Relaxed structures: MoVS3Se

Biaxial strain was applied to MoVS3Se in the (0001) plane. Positive strain is tensile. The atoms and the rest of the lattice relaxed, so that the only stress is the imposed one.

MoVS3Se (P3m1), -1.2% biaxial strain in the (0001) plane, spin-polarized, relaxed in PBE+D3(BJ) (VASP):
{"group": "P3m1", "cell": {"a": 3.141, "c": 11.98}, "sites": [["Mo", "1c", "2/3", "1/3", 0.7581], ["S", "1b", "1/3", "2/3", 0.8872], ["S", "1c", "2/3", "1/3", 0.124], ["S", "1c", "2/3", "1/3", 0.3708], ["Se", "1b", "1/3", "2/3", 0.6127], ["V", "1b", "1/3", "2/3", 0.2472]]}

MoVS3Se (P3m1), -2.4% biaxial strain in the (0001) plane, spin-polarized, relaxed in PBE+D3(BJ) (VASP):
{"group": "P3m1", "cell": {"a": 3.103, "c": 12.04}, "sites": [["Mo", "1c", "2/3", "1/3", 0.7582], ["S", "1b", "1/3", "2/3", 0.8879], ["S", "1c", "2/3", "1/3", 0.1236], ["S", "1c", "2/3", "1/3", 0.371], ["Se", "1b", "1/3", "2/3", 0.6123], ["V", "1b", "1/3", "2/3", 0.247]]}

MoVS3Se (P3m1), -3.6% biaxial strain in the (0001) plane, spin-polarized, relaxed in PBE+D3(BJ) (VASP):
{"group": "P3m1", "cell": {"a": 3.065, "c": 12.117}, "sites": [["Mo", "1c", "2/3", "1/3", 0.7583], ["S", "1b", "1/3", "2/3", 0.8885], ["S", "1c", "2/3", "1/3", 0.1233], ["S", "1c", "2/3", "1/3", 0.3711], ["Se", "1b", "1/3", "2/3", 0.612], ["V", "1b", "1/3", "2/3", 0.2469]]}

MoVS3Se (P3m1), -3.6% biaxial strain in the (0001) plane, other dimensions held, spin-polarized, relaxed in PBE+D3(BJ) (VASP):
{"group": "P3m1", "cell": {"a": 3.065, "c": 11.922}, "sites": [["Mo", "1c", "2/3", "1/3", 0.7582], ["S", "1b", "1/3", "2/3", 0.8902], ["S", "1c", "2/3", "1/3", 0.1219], ["S", "1c", "2/3", "1/3", 0.3729], ["Se", "1b", "1/3", "2/3", 0.6098], ["V", "1b", "1/3", "2/3", 0.2471]]}
